Relaxed structures: Zn2GeO4

In Zn2GeO4, one Ge atom in 4 was replaced by Si, Ga or In. All runs used one cell of 28 atoms, in which the atoms and the lattice relaxed.

Zn2GeO4 (I41/amd), relaxed in r2SCAN (VASP):
{"group": "I4_1/amd", "origin": 2, "cell": {"a": 5.899, "c": 8.352}, "sites": [["Ge", "4b", 0, 0.25, 0.375], ["O", "16h", 0, 0.0028, 0.2513], ["Zn", "8c", 0, 0, 0]]}

Zn2GeO4 (I41/amd), relaxed in PBEsol (VASP):
{"group": "I4_1/amd", "origin": 2, "cell": {"a": 5.901, "c": 8.344}, "sites": [["Ge", "4b", 0, 0.25, 0.375], ["O", "16h", 0, 0.002, 0.251], ["Zn", "8c", 0, 0, 0]]}

Si substituting for Ge in Zn2GeO4 (I41/amd), 1 in 4, relaxed in r2SCAN (VASP):
{"group": "P-4m2", "cell": {"a": 5.868, "c": 8.299}, "sites": [["Ge", "1c", 0.5, 0.5, 0.5], ["Ge", "2g", 0, 0.5, 0.2493], ["O", "4j", 0, 0.2324, 0.8847], ["O", "4j", 0, 0.2531, 0.3745], ["O", "4k", 0.2488, 0.5, 0.1263], ["O", "4k", 0.2519, 0.5, 0.6255], ["Si", "1a", 0, 0, 0], ["Zn", "4j", 0, 0.2477, 0.6284], ["Zn", "4k", 0.2463, 0.5, 0.8777]]}

Si substituting for Ge in Zn2GeO4 (I41/amd), 1 in 4, relaxed in PBEsol (VASP):
{"group": "P-4m2", "cell": {"a": 5.869, "c": 8.3}, "sites": [["Ge", "1c", 0.5, 0.5, 0.5], ["Ge", "2g", 0, 0.5, 0.2492], ["O", "4j", 0, 0.2335, 0.8841], ["O", "4j", 0, 0.2524, 0.3748], ["O", "4k", 0.2496, 0.5, 0.1259], ["O", "4k", 0.2511, 0.5, 0.6257], ["Si", "1a", 0, 0, 0], ["Zn", "4j", 0, 0.2478, 0.6283], ["Zn", "4k", 0.2462, 0.5, 0.8773]]}

Ga substituting for Ge in Zn2GeO4 (I41/amd), 1 in 4, spin-polarized, relaxed in r2SCAN (VASP):
{"group": "P-4m2", "cell": {"a": 5.897, "c": 8.394}, "sites": [["Ga", "1a", 0, 0, 0], ["Ge", "1c", 0.5, 0.5, 0.5], ["Ge", "2g", 0, 0.5, 0.2508], ["O", "4j", 0, 0.2534, 0.3745], ["O", "4j", 0, 0.258, 0.8694], ["O", "4k", 0.2489, 0.5, 0.1275], ["O", "4k", 0.2533, 0.5, 0.6219], ["Zn", "4j", 0, 0.2516, 0.6257], ["Zn", "4k", 0.2469, 0.5, 0.874]]}

Ga substituting for Ge in Zn2GeO4 (I41/amd), 1 in 4, spin-polarized, relaxed in PBEsol (VASP):
{"group": "P-4m2", "cell": {"a": 5.897, "c": 8.387}, "sites": [["Ga", "1a", 0, 0, 0], ["Ge", "1c", 0.5, 0.5, 0.5], ["Ge", "2g", 0, 0.5, 0.2509], ["O", "4j", 0, 0.2526, 0.3751], ["O", "4j", 0, 0.2584, 0.8696], ["O", "4k", 0.2497, 0.5, 0.1271], ["O", "4k", 0.2525, 0.5, 0.6223], ["Zn", "4j", 0, 0.2511, 0.6261], ["Zn", "4k", 0.2472, 0.5, 0.8738]]}

In substituting for Ge in Zn2GeO4 (I41/amd), 1 in 4, spin-polarized, relaxed in r2SCAN (VASP):
{"group": "P-4m2", "cell": {"a": 5.953, "c": 8.49}, "sites": [["Ge", "1c", 0.5, 0.5, 0.5], ["Ge", "2g", 0, 0.5, 0.2519], ["In", "1a", 0, 0, 0], ["O", "4j", 0, 0.2537, 0.3736], ["O", "4j", 0, 0.2749, 0.8555], ["O", "4k", 0.2458, 0.5, 0.127], ["O", "4k", 0.2551, 0.5, 0.6188], ["Zn", "4j", 0, 0.2555, 0.6199], ["Zn", "4k", 0.252, 0.5, 0.868]]}

In substituting for Ge in Zn2GeO4 (I41/amd), 1 in 4, spin-polarized, relaxed in PBEsol (VASP):
{"group": "P-4m2", "cell": {"a": 5.951, "c": 8.485}, "sites": [["Ge", "1c", 0.5, 0.5, 0.5], ["Ge", "2g", 0, 0.5, 0.2519], ["In", "1a", 0, 0, 0], ["O", "4j", 0, 0.2529, 0.3741], ["O", "4j", 0, 0.2752, 0.8556], ["O", "4k", 0.2467, 0.5, 0.1263], ["O", "4k", 0.2545, 0.5, 0.6194], ["Zn", "4j", 0, 0.2553, 0.62], ["Zn", "4k", 0.2519, 0.5, 0.8683]]}
